Relaxed structures from a DFT study of Ru on Ti's site in TiO2 (P42/mnm)

They can include metastable forms and reference structures, such as a clean host or a free molecule. Learned potentials proposed many of the starting structures, and made any amorphous part.

A periodic cell (O128RuTi63, charge +3, atomic moments summing to 1.1 μB), relaxed in r2SCAN:
192
Lattice="-9.1927 -9.1927 0 9.1927 -9.1927 0 0 -9.1927 11.8124" pbc="T T T"
O -1.402 -15.189 0
Ti 0.002 -13.791 0.001
O -3.203 -12.395 0
O 1.399 -12.394 0
O -5.995 -10.595 0
O -1.398 -10.592 0
O 3.201 -10.594 -0.001
Ti 0 -9.193 0
Ti 4.591 -9.195 0.001
O -7.842 -7.842 0.001
O -3.202 -7.792 0
O 1.397 -7.794 -0.001
O 5.994 -7.791 0
O -6.008 -6.01 0.001
O -1.399 -5.992 -0.001
O 3.202 -5.991 0
Ti -4.596 -4.597 0
Ti 4.596 -4.597 0
O 1.401 -3.197 -0.001
Ru 0 0 0
O -0.896 -17.491 1.428
O -8.295 -10.09 1.436
Ti 2.33 -16.062 1.517
Ti -2.341 -16.046 1.476
O -3.7 -14.686 1.477
O 0.902 -14.704 1.47
O -5.494 -12.892 1.477
O -0.902 -12.894 1.478
O 3.699 -12.893 1.475
Ti -6.855 -11.525 1.472
Ti -2.296 -11.491 1.473
Ti 2.298 -11.492 1.475
Ti 6.864 -11.519 1.521
O -3.699 -10.094 1.476
O 0.902 -10.094 1.473
O 5.51 -10.094 1.469
O -5.512 -8.294 1.47
O -0.902 -8.292 1.474
O 3.699 -8.293 1.477
Ti -2.297 -6.893 1.478
Ti 2.295 -6.895 1.471
O -3.698 -5.492 1.474
O 0.901 -5.493 1.476
O -0.901 -3.682 1.47
O -3.187 -16.994 2.948
O 1.387 -16.996 2.945
O -1.39 -15.202 2.947
Ti 4.597 -13.79 2.949
O -7.801 -12.38 2.949
O -3.205 -12.394 2.95
O -6.004 -10.586 2.949
O 7.803 -10.582 2.943
Ti 0 -9.193 2.931
O 1.397 -7.794 2.95
O 3.202 -5.991 2.949
Ti 0.004 -18.388 3.02
O 3.198 -15.191 2.96
Ti -4.601 -13.788 2.98
Ti 0.003 -13.79 2.953
O 1.4 -12.396 2.951
O 5.996 -12.388 2.961
O -1.398 -10.592 2.95
O 3.204 -10.595 2.951
Ti -4.595 -9.193 2.954
Ti 4.595 -9.194 2.955
O -3.204 -7.791 2.951
O -1.4 -5.99 2.951
Ti 0.001 -4.594 2.953
O 0.897 -19.281 4.43
O -0.897 -17.491 4.429
O 3.689 -17.486 4.43
Ti -2.302 -16.084 4.431
O -3.696 -14.69 4.43
O 0.902 -14.695 4.431
O 5.496 -14.687 4.426
O -5.498 -12.89 4.432
O -0.905 -12.895 4.425
O 3.697 -12.891 4.426
O 8.292 -12.883 4.431
Ti -6.891 -11.497 4.429
Ti -2.304 -11.497 4.413
Ti 2.3 -11.493 4.427
O -3.7 -10.095 4.425
O 0.9 -10.092 4.422
O 5.503 -10.093 4.43
O -0.9 -8.294 4.423
O 3.699 -8.29 4.425
Ti -2.3 -6.893 4.429
Ti 2.301 -6.889 4.411
O 0.903 -5.492 4.425
Ti 2.286 -16.1 4.459
Ti 6.909 -11.479 4.461
O 1.396 -21.581 5.906
O -1.394 -19.781 5.916
Ti -0.002 -18.384 5.95
O -3.197 -16.988 5.906
O 1.394 -16.99 5.916
O -5.995 -15.19 5.907
O -1.396 -15.191 5.906
O 3.199 -15.188 5.905
Ti -4.597 -13.791 5.924
Ti 0 -13.789 5.906
Ti 4.597 -13.787 5.888
O -3.199 -12.39 5.907
O 1.396 -12.388 5.905
O 5.995 -12.389 5.905
O -5.996 -10.591 5.906
O -1.395 -10.588 5.896
O 3.196 -10.59 5.905
Ti -4.597 -9.193 5.906
Ti 0.001 -9.194 5.862
Ti 4.596 -9.193 5.906
O -3.197 -7.795 5.905
O 1.393 -7.797 5.896
O -1.397 -5.998 5.906
Ti 0 -4.597 5.906
O -0.904 -22.086 7.386
Ti -2.302 -20.689 7.401
Ti 2.3 -20.685 7.382
O -3.7 -19.288 7.387
O 0.9 -19.284 7.389
O -5.503 -17.485 7.381
O -0.901 -17.487 7.39
O 3.699 -17.483 7.386
Ti -6.909 -16.1 7.351
Ti -2.301 -16.085 7.385
Ti 2.303 -16.081 7.399
Ti 6.891 -16.082 7.383
O -8.292 -14.695 7.381
O -3.698 -14.688 7.386
O 0.904 -14.684 7.387
O 5.497 -14.689 7.38
O -5.496 -12.892 7.386
O -0.903 -12.884 7.381
O 3.695 -12.888 7.382
Ti -2.287 -11.478 7.353
Ti 2.301 -11.494 7.381
O -3.69 -10.093 7.381
O 0.897 -10.088 7.382
O -0.897 -8.298 7.381
Ti 4.6 -13.791 8.832
Ti -0.004 -9.191 8.792
Ti -0.002 -22.984 8.859
O -3.202 -21.588 8.863
O 1.399 -21.588 8.86
O -1.397 -19.785 8.862
O 3.204 -19.788 8.861
Ti -4.596 -18.384 8.857
Ti -0.001 -18.386 8.881
Ti 4.595 -18.386 8.858
O -7.804 -16.997 8.869
O -3.204 -16.984 8.86
O 1.397 -16.986 8.861
O 6.003 -16.993 8.863
O -5.997 -15.191 8.851
O -1.401 -15.183 8.86
O 3.204 -15.184 8.862
O 7.8 -15.199 8.863
Ti -4.598 -13.788 8.863
Ti -0.003 -13.789 8.859
O -3.198 -12.387 8.852
O 1.39 -12.377 8.864
O -1.388 -10.583 8.867
O 3.186 -10.585 8.864
O 0.9 -23.897 10.342
O -0.901 -22.086 10.336
O 3.697 -22.086 10.337
Ti -2.295 -20.684 10.341
Ti 2.296 -20.686 10.334
O -3.699 -19.286 10.334
O 0.902 -19.287 10.338
O 5.511 -19.285 10.341
O -5.511 -17.485 10.342
O -0.903 -17.485 10.339
O 3.698 -17.485 10.335
Ti -6.865 -16.059 10.291
Ti -2.299 -16.086 10.337
Ti 2.296 -16.087 10.339
Ti 6.855 -16.053 10.34
O -3.7 -14.686 10.337
O 0.901 -14.685 10.334
O 5.494 -14.687 10.335
O -0.903 -12.875 10.342
O 3.699 -12.893 10.335
Ti -2.331 -11.517 10.295
Ti 2.34 -11.533 10.336
O 8.295 -17.489 10.376
O 0.895 -10.088 10.384
Ti -4.591 -18.383 11.811
Ti -0.003 -13.788 11.811
O -3.185 -12.376 11.811
O -1.351 -10.544 11.811

A periodic cell (O52RuTi25, charge +4), relaxed in HSE06:
78
Lattice="9.1927 0 -2.9531 0 4.5963 -8.8593 4.5963 9.1927 0" pbc="T T T"
O 8.322 5.471 -10.508
Ti 6.763 7.019 -10.341
O 10.101 8.284 -10.342
O 8.325 10.064 -10.322
Ti 11.438 11.477 -10.276
O 10.087 12.899 -10.345
Ru 0.008 4.604 -8.859
Ti 4.62 4.605 -8.877
O 1.349 5.942 -8.859
O 6.023 5.994 -8.871
O 10.583 5.98 -8.888
O 3.174 7.767 -8.865
O 7.811 7.765 -8.871
Ti 4.55 9.236 -8.864
O 6.007 10.588 -8.863
O 10.622 10.599 -8.85
O 7.799 12.369 -8.865
O 12.408 12.408 -8.892
Ti 9.231 9.078 -8.843
Ti 9.202 4.585 -8.699
O 5.476 12.914 -7.549
O 5.496 3.701 -7.373
O 3.707 5.482 -7.397
O 8.309 5.476 -7.381
Ti 6.867 6.904 -7.381
Ti 11.491 6.892 -7.373
O 5.489 8.299 -7.394
O 10.1 8.286 -7.372
O 3.705 10.084 -7.392
O 8.328 10.064 -7.39
O 12.912 10.084 -7.382
Ti 7.032 11.38 -7.41
Ti 2.369 6.915 -7.347
Ti 11.468 11.514 -7.349
Ti 4.639 9.22 -5.983
O 3.167 3.194 -5.918
O 7.801 3.179 -5.883
Ti 4.586 4.623 -5.947
O 6.002 6.005 -5.907
O 10.605 6.011 -5.897
O 3.188 7.777 -5.91
O 7.792 7.783 -5.906
Ti 9.213 9.168 -5.866
O 5.992 10.609 -5.928
O 10.624 10.594 -5.895
Ti 9.155 4.573 -5.828
Ti 2.328 2.271 -4.467
Ti 6.761 2.411 -4.404
O 0.883 3.703 -4.428
O 5.464 3.723 -4.422
O 10.088 3.701 -4.419
O 3.692 5.502 -4.44
O 8.304 5.489 -4.418
Ti 6.931 6.885 -4.436
Ti 11.434 6.881 -4.447
O 5.485 8.311 -4.431
O 10.084 8.306 -4.415
O 8.296 10.088 -4.439
O 8.313 0.87 -4.262
Ti 4.598 9.199 -3.112
O 3.173 3.189 -2.964
O 7.786 3.199 -2.95
Ti 4.565 4.717 -2.969
O 12.438 7.84 -2.953
O 1.386 1.379 -2.917
O 5.993 1.419 -2.948
Ti 9.244 4.549 -2.947
O 5.983 6.023 -2.942
O 10.617 6.019 -2.946
O 3.211 7.807 -2.926
O 7.769 7.795 -2.94
Ti 9.171 9.182 -2.934
O 3.704 0.89 -1.466
Ti 2.362 2.321 -1.543
O 5.467 3.723 -1.49
O 3.692 5.502 -1.47
Ti 7.027 6.768 -1.472
O 5.467 8.315 -1.306

A periodic cell (O52RuTi25, charge +3, net moment 1 μB), relaxed in HSE06:
78
Lattice="9.1927 0 -2.9531 0 4.5963 -8.8593 4.5963 9.1927 0" pbc="T T T"
O 8.323 5.469 -10.418
Ti 6.806 6.98 -10.341
O 10.094 8.288 -10.342
O 8.318 10.077 -10.328
Ti 11.434 11.461 -10.263
O 10.093 12.901 -10.347
Ru 0.002 4.596 -8.859
Ti 4.606 4.613 -8.869
O 1.332 5.926 -8.857
O 6.018 5.996 -8.866
O 10.594 5.993 -8.875
O 3.17 7.764 -8.864
O 7.801 7.771 -8.867
Ti 4.564 9.226 -8.866
O 6.007 10.587 -8.861
O 10.611 10.598 -8.853
O 7.805 12.372 -8.863
O 12.395 12.395 -8.876
Ti 9.196 9.104 -8.841
Ti 9.202 4.59 -8.746
O 5.478 12.914 -7.461
O 5.495 3.703 -7.371
O 3.703 5.484 -7.395
O 8.304 5.483 -7.38
Ti 6.867 6.892 -7.371
O 5.484 8.3 -7.385
O 10.095 8.291 -7.379
O 3.707 10.088 -7.39
O 8.316 10.075 -7.386
O 12.903 10.088 -7.38
Ti 6.985 11.432 -7.421
Ti 11.479 11.517 -7.351
Ti 2.359 6.924 -7.344
Ti 4.643 9.222 -5.952
O 3.174 3.194 -5.917
O 7.798 3.18 -5.888
Ti 4.59 4.601 -5.926
Ti 9.151 4.567 -5.859
O 6 6.003 -5.906
O 10.605 6.007 -5.898
O 3.188 7.781 -5.913
O 7.793 7.785 -5.906
Ti 9.206 9.188 -5.886
O 5.996 10.608 -5.924
O 10.619 10.594 -5.895
Ti 2.316 2.271 -4.461
Ti 11.435 6.864 -4.468
O 8.315 0.874 -4.351
Ti 6.808 2.356 -4.391
O 0.891 3.701 -4.431
O 5.477 3.713 -4.425
O 10.086 3.7 -4.421
O 3.699 5.498 -4.433
O 8.309 5.488 -4.426
Ti 2.301 6.895 -4.428
Ti 6.928 6.897 -4.441
O 5.49 8.305 -4.432
O 10.09 8.304 -4.416
O 8.298 10.086 -4.441
Ti 4.594 9.198 -3.066
O 3.182 3.19 -2.958
O 7.786 3.201 -2.95
Ti 4.598 4.684 -2.971
O 12.461 7.862 -2.955
O 1.399 1.394 -2.935
O 5.988 1.416 -2.948
Ti 9.228 4.561 -2.946
O 5.993 6.016 -2.944
O 10.624 6.024 -2.948
O 3.2 7.796 -2.937
O 7.775 7.792 -2.946
Ti 9.187 9.175 -2.943
O 3.7 0.887 -1.464
Ti 2.359 2.327 -1.548
O 5.475 3.711 -1.484
O 3.699 5.5 -1.469
Ti 6.986 6.808 -1.471
O 5.471 8.318 -1.394

A periodic cell (O52RuTi25, charge +2, net moment 2 μB), relaxed in HSE06:
78
Lattice="9.1927 0 -2.9531 0 4.5963 -8.8593 4.5963 9.1927 0" pbc="T T T"
O 8.33 5.463 -10.435
Ti 6.804 6.988 -10.341
O 10.095 8.295 -10.34
O 8.315 10.079 -10.332
Ti 11.459 11.477 -10.288
O 10.089 12.898 -10.343
Ru 0.002 4.596 -8.859
Ti 4.594 4.621 -8.867
O 1.37 5.963 -8.859
O 6.019 5.993 -8.869
O 10.59 6 -8.866
O 3.176 7.773 -8.863
O 7.804 7.773 -8.872
Ti 4.556 9.228 -8.861
O 6.007 10.586 -8.866
O 10.609 10.601 -8.86
O 7.8 12.372 -8.865
O 12.387 12.399 -8.869
Ti 9.247 4.554 -8.767
Ti 9.198 9.13 -8.833
O 0.904 3.694 -7.398
O 5.491 3.704 -7.38
O 3.71 5.486 -7.387
O 8.311 5.484 -7.391
Ti 2.339 6.907 -7.359
Ti 6.889 6.878 -7.377
O 5.489 8.295 -7.39
O 10.094 8.299 -7.378
O 3.711 10.081 -7.38
O 8.309 10.075 -7.39
O 12.895 10.092 -7.385
Ti 6.93 11.477 -7.41
Ti 11.466 11.53 -7.37
O 3.191 3.185 -5.908
O 7.789 3.196 -5.902
Ti 4.597 4.584 -5.914
Ti 9.143 4.596 -5.867
O 6.006 6.003 -5.906
O 10.601 6.011 -5.9
O 3.192 7.776 -5.912
O 7.787 7.785 -5.905
Ti 4.651 9.193 -5.945
Ti 9.199 9.205 -5.898
O 6.004 10.592 -5.91
O 10.603 10.603 -5.903
Ti 11.454 6.881 -4.453
Ti 2.33 2.26 -4.442
Ti 6.863 2.31 -4.402
O 0.899 3.696 -4.427
O 5.484 3.713 -4.422
O 10.082 3.708 -4.432
O 3.699 5.49 -4.434
O 8.304 5.493 -4.421
Ti 2.302 6.895 -4.428
Ti 6.906 6.91 -4.435
O 5.483 8.304 -4.42
O 10.084 8.302 -4.424
O 8.303 10.084 -4.432
O 12.889 10.094 -4.414
O 3.184 3.187 -2.951
Ti 4.596 4.659 -2.979
O 12.423 7.825 -2.953
Ti 4.549 9.235 -3.045
O 1.407 1.389 -2.942
O 5.993 1.416 -2.946
O 7.786 3.202 -2.946
Ti 9.237 4.56 -2.95
O 5.989 6.014 -2.939
O 10.617 6.016 -2.948
O 3.204 7.788 -2.945
O 7.775 7.796 -2.942
Ti 9.199 9.167 -2.945
O 3.704 0.89 -1.469
Ti 2.334 2.311 -1.523
O 5.479 3.709 -1.479
O 3.699 5.493 -1.472
Ti 6.989 6.8 -1.471
O 5.463 8.325 -1.376

A periodic cell (O52RuTi25, charge +1, net moment 3 μB), relaxed in HSE06:
78
Lattice="9.1927 0 -2.9531 0 4.5963 -8.8593 4.5963 9.1927 0" pbc="T T T"
O 8.306 5.486 -10.355
Ti 6.855 6.933 -10.339
O 10.092 8.301 -10.335
O 8.307 10.084 -10.334
Ti 11.471 11.486 -10.309
O 10.087 12.896 -10.337
Ru 0.002 4.596 -8.859
Ti 4.609 4.606 -8.862
O 1.386 5.981 -8.859
O 6.006 5.999 -8.86
O 10.597 5.999 -8.861
O 3.182 7.773 -8.862
O 7.796 7.785 -8.862
Ti 4.585 9.206 -8.852
Ti 9.204 9.158 -8.858
O 6.006 10.591 -8.86
O 10.605 10.599 -8.857
O 7.793 12.376 -8.86
O 12.39 12.387 -8.859
Ti 9.195 4.6 -8.819
O 0.892 3.706 -7.403
O 5.492 3.703 -7.379
O 3.708 5.489 -7.384
O 8.304 5.488 -7.384
Ti 2.318 6.896 -7.368
Ti 6.889 6.902 -7.379
O 5.489 8.299 -7.385
O 10.089 8.299 -7.381
O 3.704 10.082 -7.384
O 8.305 10.083 -7.383
O 12.901 10.084 -7.378
Ti 6.939 11.463 -7.394
Ti 11.495 11.5 -7.375
O 3.189 3.192 -5.91
O 7.796 3.19 -5.902
Ti 4.593 4.594 -5.915
Ti 9.186 4.586 -5.895
O 6.004 6.002 -5.905
O 10.602 6.005 -5.902
O 3.192 7.783 -5.909
O 7.789 7.786 -5.907
Ti 4.608 9.203 -5.917
Ti 9.204 9.195 -5.897
O 5.998 10.598 -5.909
O 10.605 10.596 -5.902
Ti 2.301 2.288 -4.437
Ti 6.856 2.324 -4.418
O 0.893 3.705 -4.433
O 5.489 3.705 -4.428
O 10.089 3.707 -4.427
O 3.704 5.49 -4.43
O 8.305 5.489 -4.426
Ti 2.302 6.894 -4.429
Ti 6.906 6.887 -4.434
Ti 11.476 6.892 -4.443
O 5.489 8.301 -4.428
O 10.085 8.3 -4.427
O 8.301 10.086 -4.432
O 12.901 10.082 -4.409
O 1.403 1.401 -2.952
O 6.001 1.413 -2.952
O 3.188 3.189 -2.955
O 7.788 3.197 -2.951
Ti 4.59 4.63 -2.954
Ti 9.208 4.581 -2.958
O 3.197 7.789 -2.951
O 7.787 7.789 -2.951
O 12.407 7.807 -2.953
Ti 4.601 9.188 -2.992
O 5.998 6.003 -2.95
O 10.612 6.015 -2.95
Ti 9.183 9.182 -2.95
O 3.707 0.893 -1.475
Ti 2.322 2.302 -1.502
O 5.486 3.704 -1.478
O 3.702 5.488 -1.476
Ti 6.938 6.854 -1.472
O 5.487 8.302 -1.457

A periodic cell (O52RuTi25, net moment 2 μB), relaxed in HSE06:
78
Lattice="9.1927 0 -2.9531 0 4.5963 -8.8593 4.5963 9.1927 0" pbc="T T T"
O 8.278 5.514 -10.286
Ti 6.875 6.912 -10.339
O 10.091 8.295 -10.336
O 8.31 10.08 -10.335
Ti 11.48 11.477 -10.316
O 10.089 12.899 -10.335
Ru 0.002 4.597 -8.859
Ti 4.61 4.606 -8.858
Ti 9.195 4.599 -8.897
O 1.378 5.97 -8.857
O 5.996 6.008 -8.853
O 10.599 6.001 -8.856
O 3.181 7.771 -8.86
O 7.788 7.795 -8.855
Ti 9.192 9.17 -8.866
O 6.004 10.596 -8.858
O 10.602 10.602 -8.866
O 7.788 12.379 -8.859
O 12.386 12.387 -8.859
Ti 4.596 9.199 -8.834
O 5.488 3.706 -7.384
O 3.701 5.485 -7.383
O 8.301 5.495 -7.369
Ti 2.306 6.902 -7.367
Ti 6.899 6.893 -7.378
O 5.487 8.302 -7.388
O 10.091 8.299 -7.382
O 3.705 10.088 -7.389
O 8.308 10.081 -7.384
O 12.896 10.089 -7.396
Ti 6.923 11.484 -7.389
Ti 11.512 11.486 -7.379
O 0.918 3.679 -7.332
O 3.199 3.184 -5.9
O 7.786 3.199 -5.912
Ti 4.597 4.59 -5.911
Ti 9.179 4.591 -5.935
O 6.003 6 -5.905
O 10.603 6.006 -5.899
O 3.191 7.782 -5.912
O 7.79 7.788 -5.906
Ti 4.614 9.199 -5.876
Ti 9.201 9.199 -5.902
O 6.007 10.59 -5.899
O 10.594 10.604 -5.911
O 12.875 10.109 -4.479
Ti 2.285 2.301 -4.433
Ti 6.872 2.304 -4.423
O 0.897 3.7 -4.416
O 5.485 3.708 -4.428
O 10.089 3.7 -4.423
O 3.702 5.49 -4.429
O 8.306 5.487 -4.424
Ti 2.303 6.894 -4.429
Ti 6.896 6.897 -4.435
Ti 11.487 6.885 -4.444
O 5.492 8.294 -4.442
O 10.092 8.304 -4.429
O 8.305 10.083 -4.427
O 1.407 1.401 -2.952
O 6.006 1.41 -2.952
O 7.789 3.192 -2.954
Ti 9.197 4.587 -2.978
O 6.006 5.993 -2.956
O 10.613 6.017 -2.952
O 3.194 7.787 -2.955
O 7.797 7.781 -2.958
O 12.415 7.819 -2.954
Ti 9.181 9.181 -2.953
O 3.191 3.187 -2.946
Ti 4.603 4.618 -2.944
Ti 4.602 9.189 -2.913
O 3.704 0.89 -1.477
Ti 2.313 2.311 -1.497
O 5.483 3.708 -1.476
O 3.702 5.495 -1.476
Ti 6.918 6.872 -1.472
O 5.515 8.274 -1.526

A periodic cell (O52RuTi25, charge -1, net moment 1 μB), relaxed in HSE06:
78
Lattice="9.1927 0 -2.9531 0 4.5963 -8.8593 4.5963 9.1927 0" pbc="T T T"
O 8.252 5.541 -10.27
Ti 6.872 6.905 -10.343
O 10.088 8.291 -10.332
O 8.313 10.075 -10.338
Ti 11.483 11.474 -10.342
O 10.088 12.899 -10.331
Ti 9.188 4.587 -8.967
Ru 0.002 4.596 -8.859
Ti 4.622 4.599 -8.855
O 1.42 6.01 -8.859
O 10.599 6 -8.861
O 3.194 7.786 -8.858
Ti 9.205 9.175 -8.88
O 6.01 10.592 -8.855
O 10.595 10.594 -8.858
O 7.794 12.375 -8.858
O 12.386 12.389 -8.868
O 5.985 6.015 -8.85
O 7.781 7.803 -8.85
Ti 4.613 9.194 -8.813
O 5.488 3.711 -7.388
O 3.699 5.484 -7.378
O 8.297 5.499 -7.376
Ti 2.296 6.885 -7.377
Ti 6.927 6.888 -7.379
O 5.488 8.304 -7.382
O 10.092 8.295 -7.381
O 3.707 10.089 -7.383
O 8.308 10.075 -7.379
O 12.897 10.094 -7.391
Ti 6.921 11.477 -7.377
Ti 11.525 11.474 -7.39
O 0.949 3.649 -7.308
Ti 9.19 4.605 -5.96
O 3.211 3.177 -5.889
O 7.778 3.208 -5.925
Ti 4.597 4.585 -5.905
O 6.002 6 -5.904
O 10.596 5.999 -5.913
O 3.197 7.789 -5.898
O 7.791 7.788 -5.907
Ti 4.605 9.183 -5.852
Ti 9.199 9.204 -5.907
O 6.016 10.58 -5.886
O 10.582 10.611 -5.922
O 12.845 10.139 -4.503
Ti 2.27 2.314 -4.423
Ti 6.875 2.311 -4.435
O 0.896 3.694 -4.42
O 5.485 3.713 -4.432
O 10.087 3.699 -4.429
O 3.702 5.494 -4.43
O 8.305 5.485 -4.429
Ti 2.301 6.894 -4.429
Ti 6.868 6.901 -4.433
Ti 11.498 6.902 -4.435
O 5.497 8.289 -4.435
O 10.095 8.305 -4.433
O 8.305 10.078 -4.423
O 6 1.413 -2.954
O 3.198 3.194 -2.953
O 7.783 3.196 -2.957
Ti 9.18 4.594 -2.998
O 6.013 5.985 -2.961
O 10.6 6.003 -2.954
O 3.195 7.789 -2.951
O 7.808 7.774 -2.962
O 12.374 7.778 -2.952
Ti 9.169 9.188 -2.957
O 1.409 1.399 -2.943
Ti 4.588 4.613 -2.932
Ti 4.606 9.201 -2.846
O 3.705 0.89 -1.48
Ti 2.31 2.314 -1.47
O 5.481 3.713 -1.474
O 3.705 5.498 -1.479
Ti 6.919 6.882 -1.468
O 5.542 8.247 -1.542

A periodic cell (O52RuTi25, charge -2), relaxed in HSE06:
78
Lattice="9.1927 0 -2.9531 0 4.5963 -8.8593 4.5963 9.1927 0" pbc="T T T"
Ti 11.491 11.475 -10.36
O 8.226 5.564 -10.262
Ti 6.877 6.899 -10.346
O 10.085 8.29 -10.333
O 8.317 10.069 -10.341
O 10.088 12.901 -10.331
Ti 9.188 4.589 -9.017
Ru 0.002 4.595 -8.859
Ti 4.623 4.593 -8.855
O 1.451 6.045 -8.859
O 10.602 6.002 -8.869
O 3.208 7.802 -8.855
Ti 9.207 9.181 -8.885
O 6.018 10.586 -8.853
O 10.589 10.588 -8.851
O 7.805 12.369 -8.855
O 12.384 12.386 -8.88
O 5.975 6.02 -8.844
O 7.774 7.81 -8.845
Ti 4.62 9.19 -8.805
O 5.49 3.714 -7.389
O 3.699 5.481 -7.376
O 8.292 5.502 -7.388
Ti 2.292 6.882 -7.391
Ti 6.932 6.883 -7.381
O 5.491 8.305 -7.373
O 10.092 8.29 -7.38
O 3.71 10.088 -7.373
O 8.311 10.069 -7.377
O 12.897 10.1 -7.383
Ti 6.915 11.477 -7.37
Ti 11.531 11.466 -7.4
O 0.971 3.629 -7.308
Ti 9.194 4.611 -5.978
O 3.219 3.175 -5.882
O 7.772 3.213 -5.934
Ti 4.597 4.582 -5.903
O 6 6.001 -5.904
O 10.591 5.993 -5.925
O 3.202 7.796 -5.887
O 7.793 7.787 -5.906
Ti 9.2 9.207 -5.909
O 6.021 10.575 -5.877
O 10.575 10.613 -5.93
Ti 4.6 9.177 -5.835
O 8.226 0.967 -4.503
Ti 2.264 2.321 -4.414
Ti 6.88 2.311 -4.442
O 0.897 3.688 -4.428
O 5.482 3.72 -4.434
O 10.083 3.7 -4.438
O 3.701 5.499 -4.431
O 8.303 5.483 -4.438
Ti 2.302 6.894 -4.429
Ti 6.863 6.906 -4.432
Ti 11.502 6.906 -4.422
O 5.502 8.286 -4.424
O 10.094 8.307 -4.436
O 8.303 10.075 -4.422
O 5.988 1.419 -2.956
O 3.204 3.2 -2.96
O 7.775 3.202 -2.959
Ti 9.173 4.598 -3.006
O 6.02 5.978 -2.966
O 10.586 5.987 -2.956
O 12.341 7.743 -2.952
O 7.819 7.768 -2.967
Ti 9.169 9.194 -2.957
O 1.411 1.403 -2.931
Ti 4.586 4.607 -2.927
O 3.192 7.788 -2.943
Ti 4.606 9.199 -2.795
O 5.568 8.224 -1.55
O 3.706 0.888 -1.481
Ti 2.302 2.314 -1.451
O 5.477 3.72 -1.47
O 3.708 5.499 -1.478
Ti 6.914 6.888 -1.465

A periodic cell (O52RuTi25, charge +4), relaxed in DD-RSH-CAM:
78
Lattice="9.1927 0 -2.9531 0 4.5963 -8.8593 4.5963 9.1927 0" pbc="T T T"
O 8.329 5.462 -10.527
Ti 6.753 7.031 -10.346
O 10.102 8.285 -10.34
O 8.333 10.056 -10.323
Ti 11.451 11.489 -10.285
O 10.085 12.899 -10.342
Ru 0.013 4.609 -8.859
Ti 4.62 4.606 -8.879
O 1.355 5.945 -8.86
O 6.022 6.004 -8.877
O 10.58 5.975 -8.885
O 3.169 7.763 -8.865
O 7.806 7.765 -8.876
Ti 4.544 9.238 -8.865
O 6.018 10.583 -8.863
O 7.804 12.355 -8.864
O 12.409 12.412 -8.887
Ti 9.241 9.075 -8.846
O 10.63 10.607 -8.849
Ti 9.199 4.584 -8.685
O 5.466 12.921 -7.568
O 5.493 3.707 -7.373
O 3.71 5.484 -7.399
O 8.311 5.474 -7.376
Ti 2.358 6.907 -7.35
Ti 6.867 6.907 -7.384
Ti 11.49 6.891 -7.372
O 5.485 8.302 -7.396
O 10.099 8.287 -7.373
O 3.709 10.08 -7.391
O 8.337 10.052 -7.389
O 12.913 10.085 -7.385
Ti 7.044 11.361 -7.412
Ti 11.462 11.514 -7.349
Ti 4.58 4.632 -5.95
Ti 4.634 9.221 -5.981
O 3.167 3.185 -5.925
O 7.792 3.182 -5.876
O 6.005 6.01 -5.908
O 10.61 6.018 -5.893
O 3.183 7.77 -5.913
O 7.789 7.777 -5.904
Ti 9.219 9.158 -5.863
O 6.001 10.604 -5.936
O 10.623 10.602 -5.888
Ti 9.161 4.571 -5.83
Ti 2.332 2.27 -4.469
Ti 6.75 2.428 -4.402
O 0.881 3.703 -4.426
O 5.455 3.735 -4.424
O 10.085 3.705 -4.42
O 3.694 5.501 -4.438
O 8.309 5.485 -4.415
Ti 6.93 6.882 -4.432
Ti 11.447 6.892 -4.44
O 5.484 8.313 -4.435
O 10.08 8.305 -4.413
O 8.299 10.082 -4.439
O 8.321 0.862 -4.244
Ti 4.597 9.201 -3.127
O 3.165 3.181 -2.966
Ti 4.557 4.72 -2.965
O 12.432 7.835 -2.951
O 1.385 1.375 -2.922
O 5.988 1.433 -2.948
O 7.775 3.204 -2.95
Ti 9.249 4.547 -2.945
O 5.987 6.023 -2.936
O 10.621 6.022 -2.945
O 3.213 7.811 -2.929
O 7.77 7.785 -2.935
Ti 9.172 9.182 -2.931
O 3.706 0.89 -1.469
Ti 2.352 2.312 -1.538
O 5.459 3.731 -1.489
O 3.692 5.5 -1.472
Ti 7.038 6.756 -1.467
O 5.458 8.323 -1.286
